In2NI (R3m)

The starting structure is that of InSe (R3m), with Se replaced by equal parts of N and I in one ordered arrangement.

VASP relaxed the cell in PBE+D3(BJ), with PBE PAW potentials (N, In_d, I), a 520 eV cutoff, Gaussian smearing of 0.02 eV. That geometry also served for r2SCAN+D3(BJ) (VASP). A copy was also relaxed with the machine-learned potential PET-OMAD-S+D3(BJ).

Computing times, on virtual CPUs of a shared server
Method | k-points | One run
PBE+D3(BJ) (VASP) | 9×9×9 | 5 min on 1 CPU
r2SCAN+D3(BJ) (VASP) | 9×9×9 | 6.8 min on 2 CPUs
PET-OMAD-S+D3(BJ) | n/a | under 1 s on 1 CPU
One run is the wall time to compute the 4-atom cell from scratch, at fixed geometry with those k-points, plus any analysis of its bands, orbitals and charges, which differs between methods.

A machine-learned potential finds that this structure, once disturbed, distorts and gains at least 175 meV per atom. Spin-orbit coupling is left out of the properties listed below, though the crystal holds I. The formation energy's elemental references include the I2 molecule.

The crystal is trigonal (R3m). Its primitive cell in extended XYZ format, in Å:
4
Lattice="1.8461 3.1975 0 -1.8461 3.1975 0 0 -2.1316 8.7568" pbc="T T T"
N 0 2.132 0.529
In 0 4.263 6.278
In 0 0 0.782
I 0 0 4.029

Method | Band gap (eV) | Formation energy (eV/atom) | Volume per atom (Å³)
PBE+D3(BJ) | 0.00 | 0.053 | 25.84
PET-OMAD-S+D3(BJ) | n/a | 0.019 | 24.05
r2SCAN+D3(BJ) | 0.37 | n/a | n/a

It has no band gap in PBE+D3(BJ).

At 0 K, PET-OMAD-S+D3(BJ) finds a vibration that is very soft or unstable. In PBE+D3(BJ) it is unstable against its elements.